Relaxed structures: MgTi2Pt9

In MgTi2Pt9, every Ti atom was replaced by Mn, Zr or Nb. Each began in the structure of MgTi2Pt9, and the atoms and the lattice relaxed within its symmetry.

MgTi2Pt9 (P4/mmm), relaxed in r2SCAN (VASP):
{"group": "P4/mmm", "cell": {"a": 3.926, "c": 11.747}, "sites": [["Mg", "1a", 0, 0, 0], ["Pt", "1c", 0.5, 0.5, 0], ["Pt", "2e", 0, 0.5, 0.5], ["Pt", "2h", 0.5, 0.5, 0.3353], ["Pt", "4i", 0, 0.5, 0.1709], ["Ti", "2g", 0, 0, 0.3286]]}

MgTi2Pt9 (P4/mmm), relaxed in HSE06 (our DFT code):
{"group": "P4/mmm", "cell": {"a": 3.911, "c": 11.704}, "sites": [["Mg", "1a", 0, 0, 0], ["Pt", "1c", 0.5, 0.5, 0], ["Pt", "2e", 0, 0.5, 0.5], ["Pt", "2h", 0.5, 0.5, 0.3357], ["Pt", "4i", 0, 0.5, 0.1717], ["Ti", "2g", 0, 0, 0.3284]]}

MgTi2Pt9 (P4/mmm), relaxed in HISS (our DFT code):
{"group": "P4/mmm", "cell": {"a": 3.899, "c": 11.668}, "sites": [["Mg", "1a", 0, 0, 0], ["Pt", "1c", 0.5, 0.5, 0], ["Pt", "2e", 0, 0.5, 0.5], ["Pt", "2h", 0.5, 0.5, 0.3357], ["Pt", "4i", 0, 0.5, 0.1718], ["Ti", "2g", 0, 0, 0.3283]]}

MgMn2Pt9 (P4/mmm), spin-polarized, relaxed in r2SCAN (VASP):
{"group": "P4/mmm", "cell": {"a": 3.914, "c": 11.771}, "sites": [["Mg", "1a", 0, 0, 0], ["Mn", "2g", 0, 0, 0.3335], ["Pt", "1c", 0.5, 0.5, 0], ["Pt", "2e", 0, 0.5, 0.5], ["Pt", "2h", 0.5, 0.5, 0.3336], ["Pt", "4i", 0, 0.5, 0.168]]}

MgMn2Pt9 (P4/mmm), spin-polarized, relaxed in HSE06 (our DFT code) (doubtful):
{"group": "P4/mmm", "cell": {"a": 3.914, "c": 11.776}, "sites": [["Mg", "1a", 0, 0, 0], ["Mn", "2g", 0, 0, 0.3333], ["Pt", "1c", 0.5, 0.5, 0], ["Pt", "2e", 0, 0.5, 0.5], ["Pt", "2h", 0.5, 0.5, 0.3332], ["Pt", "4i", 0, 0.5, 0.1669]]}

MgMn2Pt9 (P4/mmm), spin-polarized, relaxed in HISS (our DFT code) (doubtful):
{"group": "P4/mmm", "cell": {"a": 3.907, "c": 11.813}, "sites": [["Mg", "1a", 0, 0, 0], ["Mn", "2g", 0, 0, 0.3334], ["Pt", "1c", 0.5, 0.5, 0], ["Pt", "2e", 0, 0.5, 0.5], ["Pt", "2h", 0.5, 0.5, 0.3335], ["Pt", "4i", 0, 0.5, 0.1669]]}

MgZr2Pt9 (P4/mmm), relaxed in HSE06 (our DFT code):
{"group": "P4/mmm", "cell": {"a": 3.994, "c": 11.852}, "sites": [["Mg", "1a", 0, 0, 0], ["Pt", "1c", 0.5, 0.5, 0], ["Pt", "2e", 0, 0.5, 0.5], ["Pt", "2h", 0.5, 0.5, 0.3323], ["Pt", "4i", 0, 0.5, 0.1641], ["Zr", "2g", 0, 0, 0.3269]]}

MgZr2Pt9 (P4/mmm), relaxed in HISS (our DFT code):
{"group": "P4/mmm", "cell": {"a": 3.983, "c": 11.825}, "sites": [["Mg", "1a", 0, 0, 0], ["Pt", "1c", 0.5, 0.5, 0], ["Pt", "2e", 0, 0.5, 0.5], ["Pt", "2h", 0.5, 0.5, 0.3322], ["Pt", "4i", 0, 0.5, 0.1639], ["Zr", "2g", 0, 0, 0.327]]}

MgNb2Pt9 (P4/mmm), relaxed in r2SCAN (VASP):
{"group": "P4/mmm", "cell": {"a": 3.967, "c": 11.862}, "sites": [["Mg", "1a", 0, 0, 0], ["Nb", "2g", 0, 0, 0.3259], ["Pt", "1c", 0.5, 0.5, 0], ["Pt", "2e", 0, 0.5, 0.5], ["Pt", "2h", 0.5, 0.5, 0.3356], ["Pt", "4i", 0, 0.5, 0.1705]]}

MgNb2Pt9 (P4/mmm), relaxed in HSE06 (our DFT code):
{"group": "P4/mmm", "cell": {"a": 3.952, "c": 11.837}, "sites": [["Mg", "1a", 0, 0, 0], ["Nb", "2g", 0, 0, 0.3254], ["Pt", "1c", 0.5, 0.5, 0], ["Pt", "2e", 0, 0.5, 0.5], ["Pt", "2h", 0.5, 0.5, 0.3364], ["Pt", "4i", 0, 0.5, 0.172]]}

MgNb2Pt9 (P4/mmm), relaxed in HISS (our DFT code):
{"group": "P4/mmm", "cell": {"a": 3.942, "c": 11.803}, "sites": [["Mg", "1a", 0, 0, 0], ["Nb", "2g", 0, 0, 0.3253], ["Pt", "1c", 0.5, 0.5, 0], ["Pt", "2e", 0, 0.5, 0.5], ["Pt", "2h", 0.5, 0.5, 0.3365], ["Pt", "4i", 0, 0.5, 0.1722]]}

MgZr2Pt9 (P4/mmm), held on the lattice of MgTi2Pt9, relaxed in PBEsol (our DFT code):
{"group": "P4/mmm", "cell": {"a": 3.902, "c": 11.685}, "sites": [["Mg", "1a", 0, 0, 0], ["Pt", "1c", 0.5, 0.5, 0], ["Pt", "2e", 0, 0.5, 0.5], ["Pt", "2h", 0.5, 0.5, 0.332], ["Pt", "4i", 0, 0.5, 0.1634], ["Zr", "2g", 0, 0, 0.3278]]}

MgZr2Pt9 (P4/mmm), held on the lattice of MgTi2Pt9, relaxed in r2SCAN (VASP):
{"group": "P4/mmm", "cell": {"a": 3.926, "c": 11.748}, "sites": [["Mg", "1a", 0, 0, 0], ["Pt", "1c", 0.5, 0.5, 0], ["Pt", "2e", 0, 0.5, 0.5], ["Pt", "2h", 0.5, 0.5, 0.3318], ["Pt", "4i", 0, 0.5, 0.1627], ["Zr", "2g", 0, 0, 0.3273]]}

MgZr2Pt9 (P4/mmm), held on the lattice of MgTi2Pt9, relaxed in HSE06 (our DFT code):
{"group": "P4/mmm", "cell": {"a": 3.911, "c": 11.704}, "sites": [["Mg", "1a", 0, 0, 0], ["Pt", "1c", 0.5, 0.5, 0], ["Pt", "2e", 0, 0.5, 0.5], ["Pt", "2h", 0.5, 0.5, 0.3318], ["Pt", "4i", 0, 0.5, 0.163], ["Zr", "2g", 0, 0, 0.3273]]}

MgZr2Pt9 (P4/mmm), held on the lattice of MgTi2Pt9, relaxed in HISS (our DFT code):
{"group": "P4/mmm", "cell": {"a": 3.899, "c": 11.668}, "sites": [["Mg", "1a", 0, 0, 0], ["Pt", "1c", 0.5, 0.5, 0], ["Pt", "2e", 0, 0.5, 0.5], ["Pt", "2h", 0.5, 0.5, 0.3317], ["Pt", "4i", 0, 0.5, 0.1627], ["Zr", "2g", 0, 0, 0.3273]]}
